Relaxed structures: Ba2In5Ga3

In Ba2In5Ga3, one In atom in 15 (site 2 of 4) was replaced by Al, Zn or Cd. All runs used one cell of 30 atoms, in which the atoms and the lattice relaxed.

Ba2In5Ga3 (C222), relaxed in r2SCAN:
{"group": "C222", "cell": {"a": 6.828, "b": 6.837, "c": 11.645}, "sites": [["Ba", "4k", 0.25, 0.25, 0.7355], ["Ga", "2d", 0, 0, 0.5], ["Ga", "4k", 0.25, 0.25, 0.381], ["In", "2a", 0, 0, 0], ["In", "2b", 0, 0.5, 0], ["In", "2c", 0, 0.5, 0.5], ["In", "4k", 0.25, 0.25, 0.1485]]}

Ba2In5Ga3 (C222), relaxed in PBEsol:
{"group": "C222", "cell": {"a": 6.748, "b": 6.752, "c": 11.541}, "sites": [["Ba", "4k", 0.25, 0.25, 0.7358], ["Ga", "2d", 0, 0, 0.5], ["Ga", "4k", 0.25, 0.25, 0.381], ["In", "2a", 0, 0, 0], ["In", "2b", 0, 0.5, 0], ["In", "2c", 0, 0.5, 0.5], ["In", "4k", 0.25, 0.25, 0.1493]]}

Ba2In5Ga3 (C222), relaxed in HSE06:
{"group": "C222", "cell": {"a": 6.834, "b": 6.839, "c": 11.698}, "sites": [["Ba", "4k", 0.25, 0.25, 0.7361], ["Ga", "2d", 0, 0, 0.5], ["Ga", "4k", 0.25, 0.25, 0.3798], ["In", "2a", 0, 0, 0], ["In", "2b", 0, 0.5, 0], ["In", "2c", 0, 0.5, 0.5], ["In", "4k", 0.25, 0.25, 0.1482]]}

Ba2In5Ga3 (C222), relaxed in HSEsol:
{"group": "C222", "cell": {"a": 6.734, "b": 6.745, "c": 11.525}, "sites": [["Ba", "4k", 0.25, 0.25, 0.7361], ["Ga", "2d", 0, 0, 0.5], ["Ga", "4k", 0.25, 0.25, 0.3799], ["In", "2a", 0, 0, 0], ["In", "2b", 0, 0.5, 0], ["In", "2c", 0, 0.5, 0.5], ["In", "4k", 0.25, 0.25, 0.1483]]}

Al substituting for In (site 2 of 4) in Ba2In5Ga3 (C222), 1 in 15, relaxed in r2SCAN:
{"group": "C222", "cell": {"a": 6.81, "b": 20.398, "c": 11.614}, "sites": [["Al", "2b", 0, 0.5, 0], ["Ba", "4k", 0.25, 0.25, 0.7377], ["Ba", "8l", 0.2473, 0.0836, 0.2638], ["Ga", "2d", 0, 0, 0.5], ["Ga", "4h", 0, 0.3335, 0.5], ["Ga", "4k", 0.25, 0.25, 0.3803], ["Ga", "8l", 0.2494, 0.4167, 0.6205], ["In", "2a", 0, 0, 0], ["In", "2c", 0, 0.5, 0.5], ["In", "4g", 0, 0.1649, 0], ["In", "4g", 0, 0.3345, 0], ["In", "4h", 0, 0.1667, 0.5], ["In", "4k", 0.25, 0.25, 0.1471], ["In", "8l", 0.2406, 0.42, 0.8542]]}

Al substituting for In (site 2 of 4) in Ba2In5Ga3 (C222), 1 in 15, relaxed in PBEsol:
{"group": "C222", "cell": {"a": 6.725, "b": 20.159, "c": 11.516}, "sites": [["Al", "2b", 0, 0.5, 0], ["Ba", "4k", 0.25, 0.25, 0.7379], ["Ba", "8l", 0.2474, 0.0836, 0.2634], ["Ga", "2d", 0, 0, 0.5], ["Ga", "4h", 0, 0.3336, 0.5], ["Ga", "4k", 0.25, 0.25, 0.3803], ["Ga", "8l", 0.2497, 0.4167, 0.6207], ["In", "2a", 0, 0, 0], ["In", "2c", 0, 0.5, 0.5], ["In", "4g", 0, 0.165, 0], ["In", "4g", 0, 0.3344, 0], ["In", "4h", 0, 0.1667, 0.5], ["In", "4k", 0.25, 0.25, 0.148], ["In", "8l", 0.2406, 0.4199, 0.8532]]}

Al substituting for In (site 2 of 4) in Ba2In5Ga3 (C222), 1 in 15, relaxed in HSE06:
{"group": "C222", "cell": {"a": 6.813, "b": 20.416, "c": 11.666}, "sites": [["Al", "2b", 0, 0.5, 0], ["Ba", "4k", 0.25, 0.25, 0.738], ["Ba", "8l", 0.2475, 0.0836, 0.2629], ["Ga", "2d", 0, 0, 0.5], ["Ga", "4h", 0, 0.3336, 0.5], ["Ga", "4k", 0.25, 0.25, 0.3794], ["Ga", "8l", 0.2495, 0.4167, 0.6218], ["In", "2a", 0, 0, 0], ["In", "2c", 0, 0.5, 0.5], ["In", "4g", 0, 0.1651, 0], ["In", "4g", 0, 0.3344, 0], ["In", "4h", 0, 0.1666, 0.5], ["In", "4k", 0.25, 0.25, 0.1471], ["In", "8l", 0.2408, 0.4199, 0.8545]]}

Al substituting for In (site 2 of 4) in Ba2In5Ga3 (C222), 1 in 15, relaxed in HSEsol:
{"group": "C222", "cell": {"a": 6.723, "b": 20.124, "c": 11.501}, "sites": [["Al", "2b", 0, 0.5, 0], ["Ba", "4k", 0.25, 0.25, 0.7378], ["Ba", "8l", 0.2477, 0.0836, 0.2632], ["Ga", "2d", 0, 0, 0.5], ["Ga", "4h", 0, 0.3336, 0.5], ["Ga", "4k", 0.25, 0.25, 0.3795], ["Ga", "8l", 0.2497, 0.4167, 0.6215], ["In", "2a", 0, 0, 0], ["In", "2c", 0, 0.5, 0.5], ["In", "4g", 0, 0.1652, 0], ["In", "4g", 0, 0.3344, 0], ["In", "4h", 0, 0.1666, 0.5], ["In", "4k", 0.25, 0.25, 0.1473], ["In", "8l", 0.2413, 0.4197, 0.854]]}

Zn substituting for In (site 2 of 4) in Ba2In5Ga3 (C222), 1 in 15, relaxed in r2SCAN:
{"group": "C222", "cell": {"a": 6.778, "b": 20.432, "c": 11.605}, "sites": [["Ba", "4k", 0.25, 0.25, 0.7371], ["Ba", "8l", 0.2468, 0.0835, 0.2636], ["Ga", "2d", 0, 0, 0.5], ["Ga", "4h", 0, 0.3339, 0.5], ["Ga", "4k", 0.25, 0.25, 0.3806], ["Ga", "8l", 0.2495, 0.4166, 0.6215], ["In", "2a", 0, 0, 0], ["In", "2c", 0, 0.5, 0.5], ["In", "4g", 0, 0.1645, 0], ["In", "4g", 0, 0.3347, 0], ["In", "4h", 0, 0.1665, 0.5], ["In", "4k", 0.25, 0.25, 0.1468], ["In", "8l", 0.2367, 0.4214, 0.8556], ["Zn", "2b", 0, 0.5, 0]]}

Zn substituting for In (site 2 of 4) in Ba2In5Ga3 (C222), 1 in 15, relaxed in PBEsol:
{"group": "C222", "cell": {"a": 6.698, "b": 20.192, "c": 11.494}, "sites": [["Ba", "4k", 0.25, 0.25, 0.7376], ["Ba", "8l", 0.2464, 0.0837, 0.2635], ["Ga", "2d", 0, 0, 0.5], ["Ga", "4h", 0, 0.3339, 0.5], ["Ga", "4k", 0.25, 0.25, 0.3804], ["Ga", "8l", 0.2496, 0.4165, 0.6217], ["In", "2a", 0, 0, 0], ["In", "2c", 0, 0.5, 0.5], ["In", "4g", 0, 0.1643, 0], ["In", "4g", 0, 0.3346, 0], ["In", "4h", 0, 0.1666, 0.5], ["In", "4k", 0.25, 0.25, 0.1474], ["In", "8l", 0.2358, 0.4217, 0.8549], ["Zn", "2b", 0, 0.5, 0]]}

Zn substituting for In (site 2 of 4) in Ba2In5Ga3 (C222), 1 in 15, relaxed in HSE06:
{"group": "C222", "cell": {"a": 6.778, "b": 20.448, "c": 11.677}, "sites": [["Ba", "4k", 0.25, 0.25, 0.7377], ["Ba", "8l", 0.247, 0.0836, 0.2635], ["Ga", "2d", 0, 0, 0.5], ["Ga", "4h", 0, 0.3337, 0.5], ["Ga", "4k", 0.25, 0.25, 0.3791], ["Ga", "8l", 0.2496, 0.4165, 0.6223], ["In", "2a", 0, 0, 0], ["In", "2c", 0, 0.5, 0.5], ["In", "4g", 0, 0.1646, 0], ["In", "4g", 0, 0.335, 0], ["In", "4h", 0, 0.1667, 0.5], ["In", "4k", 0.25, 0.25, 0.1463], ["In", "8l", 0.2379, 0.4211, 0.8551], ["Zn", "2b", 0, 0.5, 0]]}

Zn substituting for In (site 2 of 4) in Ba2In5Ga3 (C222), 1 in 15, relaxed in HSEsol:
{"group": "C222", "cell": {"a": 6.682, "b": 20.16, "c": 11.513}, "sites": [["Ba", "4k", 0.25, 0.25, 0.7379], ["Ba", "8l", 0.2469, 0.0836, 0.2634], ["Ga", "2d", 0, 0, 0.5], ["Ga", "4h", 0, 0.3338, 0.5], ["Ga", "4k", 0.25, 0.25, 0.379], ["Ga", "8l", 0.2498, 0.4165, 0.6224], ["In", "2a", 0, 0, 0], ["In", "2c", 0, 0.5, 0.5], ["In", "4g", 0, 0.1645, 0], ["In", "4g", 0, 0.3352, 0], ["In", "4h", 0, 0.1668, 0.5], ["In", "4k", 0.25, 0.25, 0.1463], ["In", "8l", 0.2377, 0.4213, 0.8549], ["Zn", "2b", 0, 0.5, 0]]}

Cd substituting for In (site 2 of 4) in Ba2In5Ga3 (C222), 1 in 15, relaxed in r2SCAN:
{"group": "C222", "cell": {"a": 6.802, "b": 20.498, "c": 11.642}, "sites": [["Ba", "4k", 0.25, 0.25, 0.7365], ["Ba", "8l", 0.2494, 0.0836, 0.2651], ["Cd", "2b", 0, 0.5, 0], ["Ga", "2d", 0, 0, 0.5], ["Ga", "4h", 0, 0.3333, 0.5], ["Ga", "4k", 0.25, 0.25, 0.38], ["Ga", "8l", 0.2496, 0.0837, 0.6193], ["In", "2a", 0, 0, 0], ["In", "2c", 0, 0.5, 0.5], ["In", "4g", 0, 0.1654, 0], ["In", "4g", 0, 0.3351, 0], ["In", "4h", 0, 0.1671, 0.5], ["In", "4k", 0.25, 0.25, 0.1465], ["In", "8l", 0.2464, 0.4186, 0.8519]]}

Cd substituting for In (site 2 of 4) in Ba2In5Ga3 (C222), 1 in 15, relaxed in PBEsol:
{"group": "C222", "cell": {"a": 6.719, "b": 20.251, "c": 11.534}, "sites": [["Ba", "4k", 0.25, 0.25, 0.737], ["Ba", "8l", 0.2491, 0.0836, 0.2648], ["Cd", "2b", 0, 0.5, 0], ["Ga", "2d", 0, 0, 0.5], ["Ga", "4h", 0, 0.3332, 0.5], ["Ga", "4k", 0.25, 0.25, 0.3798], ["Ga", "8l", 0.2497, 0.0837, 0.6195], ["In", "2a", 0, 0, 0], ["In", "2c", 0, 0.5, 0.5], ["In", "4g", 0, 0.1653, 0], ["In", "4g", 0, 0.335, 0], ["In", "4h", 0, 0.1672, 0.5], ["In", "4k", 0.25, 0.25, 0.1472], ["In", "8l", 0.2457, 0.4188, 0.8512]]}

Cd substituting for In (site 2 of 4) in Ba2In5Ga3 (C222), 1 in 15, relaxed in HSE06:
{"group": "C222", "cell": {"a": 6.802, "b": 20.512, "c": 11.709}, "sites": [["Ba", "4k", 0.25, 0.25, 0.7372], ["Ba", "8l", 0.2494, 0.0836, 0.2647], ["Cd", "2b", 0, 0.5, 0], ["Ga", "2d", 0, 0, 0.5], ["Ga", "4h", 0, 0.3332, 0.5], ["Ga", "4k", 0.25, 0.25, 0.3787], ["Ga", "8l", 0.2496, 0.0837, 0.6204], ["In", "2a", 0, 0, 0], ["In", "2c", 0, 0.5, 0.5], ["In", "4g", 0, 0.1654, 0], ["In", "4g", 0, 0.3352, 0], ["In", "4h", 0, 0.1672, 0.5], ["In", "4k", 0.25, 0.25, 0.1462], ["In", "8l", 0.2467, 0.4185, 0.8518]]}

Cd substituting for In (site 2 of 4) in Ba2In5Ga3 (C222), 1 in 15, relaxed in HSEsol:
{"group": "C222", "cell": {"a": 6.702, "b": 20.22, "c": 11.551}, "sites": [["Ba", "4k", 0.25, 0.25, 0.7373], ["Ba", "8l", 0.2493, 0.0836, 0.2647], ["Cd", "2b", 0, 0.5, 0], ["Ga", "2d", 0, 0, 0.5], ["Ga", "4h", 0, 0.3331, 0.5], ["Ga", "4k", 0.25, 0.25, 0.3784], ["Ga", "8l", 0.2498, 0.0838, 0.6205], ["In", "2a", 0, 0, 0], ["In", "2c", 0, 0.5, 0.5], ["In", "4g", 0, 0.1654, 0], ["In", "4g", 0, 0.3352, 0], ["In", "4h", 0, 0.1673, 0.5], ["In", "4k", 0.25, 0.25, 0.1463], ["In", "8l", 0.2466, 0.4186, 0.8517]]}
